Relaxed structures: In2Ga2P3Sb

In In2Ga2P3Sb, every Sb atom was replaced by As or Bi. Each began in the structure of In2Ga2P3Sb, and the atoms and the lattice relaxed within its symmetry.

In2Ga2P3Sb (Cmm2), relaxed in LDA (GPAW):
{"group": "Cmm2", "cell": {"a": 8.129, "b": 8.176, "c": 5.799}, "sites": [["Ga", "4e", 0, 0.2618, 0.9896], ["In", "4d", 0.2383, 0.5, 0.5127], ["P", "2b", 0, 0.5, 0.23], ["P", "4c", 0.25, 0.25, 0.7672], ["Sb", "2a", 0, 0, 0.2311]]}

In2Ga2P3Sb (Cmm2), relaxed in MS1 (VASP):
{"group": "Cmm2", "cell": {"a": 8.269, "b": 8.285, "c": 5.897}, "sites": [["Ga", "4e", 0, 0.2587, 0.9872], ["In", "4d", 0.2355, 0.5, 0.512], ["P", "2b", 0, 0.5, 0.2248], ["P", "4c", 0.25, 0.25, 0.7699], ["Sb", "2a", 0, 0, 0.2372]]}

In2Ga2P3As (Cmm2), relaxed in LDA (GPAW):
{"group": "Cmm2", "cell": {"a": 7.994, "b": 8.015, "c": 5.697}, "sites": [["As", "2a", 0, 0, 0.2309], ["Ga", "4e", 0, 0.2543, 0.9964], ["In", "4d", 0.2463, 0.5, 0.5043], ["P", "2b", 0, 0.5, 0.2313], ["P", "4c", 0.25, 0.25, 0.7681]]}

In2Ga2P3As (Cmm2), relaxed in MS1 (VASP):
{"group": "Cmm2", "cell": {"a": 8.121, "b": 8.123, "c": 5.782}, "sites": [["As", "2a", 0, 0, 0.2288], ["Ga", "4e", 0, 0.2554, 0.9956], ["In", "4d", 0.2474, 0.5, 0.5038], ["P", "2b", 0, 0.5, 0.2307], ["P", "4c", 0.25, 0.25, 0.7708]]}

In2Ga2P3Bi (Cmm2), relaxed in LDA (GPAW):
{"group": "Cmm2", "cell": {"a": 8.167, "b": 8.261, "c": 5.854}, "sites": [["Bi", "2a", 0, 0, 0.228], ["Ga", "4e", 0, 0.2661, 0.9871], ["In", "4d", 0.2364, 0.5, 0.5168], ["P", "2b", 0, 0.5, 0.2309], ["P", "4c", 0.25, 0.25, 0.7667]]}

In2Ga2P3Bi (Cmm2), relaxed in MS1 (VASP):
{"group": "Cmm2", "cell": {"a": 8.28, "b": 8.39, "c": 5.938}, "sites": [["Bi", "2a", 0, 0, 0.2275], ["Ga", "4e", 0, 0.2656, 0.9862], ["In", "4d", 0.2382, 0.5, 0.5168], ["P", "2b", 0, 0.5, 0.2287], ["P", "4c", 0.25, 0.25, 0.7689]]}

In2Ga2P3As (Cmm2), held on the lattice of In2Ga2P3Sb, relaxed in LDA (GPAW):
{"group": "Cmm2", "cell": {"a": 8.128, "b": 8.176, "c": 5.8}, "sites": [["As", "2a", 0, 0, 0.2312], ["Ga", "4e", 0, 0.2542, 0.9967], ["In", "4d", 0.2464, 0.5, 0.5045], ["P", "2b", 0, 0.5, 0.2316], ["P", "4c", 0.25, 0.25, 0.7675]]}

In2Ga2P3As (Cmm2), held on the lattice of In2Ga2P3Sb, relaxed in MS1 (VASP):
{"group": "Cmm2", "cell": {"a": 8.269, "b": 8.286, "c": 5.897}, "sites": [["As", "2a", 0, 0, 0.2262], ["Ga", "4e", 0, 0.2573, 0.9977], ["In", "4d", 0.2495, 0.5, 0.5042], ["P", "2b", 0, 0.5, 0.2325], ["P", "4c", 0.25, 0.25, 0.7687]]}
